Hexagonal MoRe6Co from first principles

The starting structure is that of MoRe3 (P6_3/mmc), with half of the Mo replaced by Co in one ordered arrangement.

VASP relaxed the cell in PBEsol, with PBE PAW potentials (Co, Mo_sv, Re), a 450 eV cutoff, Gaussian smearing of 0.1 eV. That geometry also served for SCAN (VASP). A copy was also relaxed with the machine-learned potential MACE-MPA-0.

Computing times, on virtual CPUs of a shared server
Method | k-points | One run
PBEsol (VASP) | 8×8×8 | 3.6 min on 2 CPUs
SCAN (VASP) | 8×8×8 | 9.9 min on 6 CPUs
MACE-MPA-0 | n/a | under 1 s on 1 CPU
One run is the wall time to compute the 8-atom cell from scratch, at fixed geometry with those k-points, plus any analysis of its bands, orbitals and charges, which differs between methods.

The density of states is a broadened average over interpolated bands, and can be 20% or more from the value at the Fermi level itself. The properties listed below are for a state with no moment on Co. A review of the runs doubts the density of states, as the average over energy may be far from the value at the Fermi level itself, and can even change the other way.

The crystal is hexagonal, P-6m2 (No. 187), with a = 5.448 Å, c = 4.401 Å. Its sites are Co 1a (0, 0, 0); Mo 1f (2/3, 1/3, 1/2); Re 3j (0.0066, 0.5033, 0), 3k (0.1632, 0.3265, 1/2).

At 0 K, MACE-MPA-0 finds no imaginary vibration in a supercell of 64 atoms. In PBEsol it is unstable against its elements.

Property | PBEsol | MACE-MPA-0 | SCAN
Formation energy (eV/atom) | 0.063 | 0.048 | n/a
Volume per atom (Å³) | 14.14 | 14.58 | n/a
Bulk modulus (GPa) | n/a | 310 | n/a
Density of states at E_F (states/eV per atom) | 0.84 | n/a | 0.77

It has no band gap in PBEsol.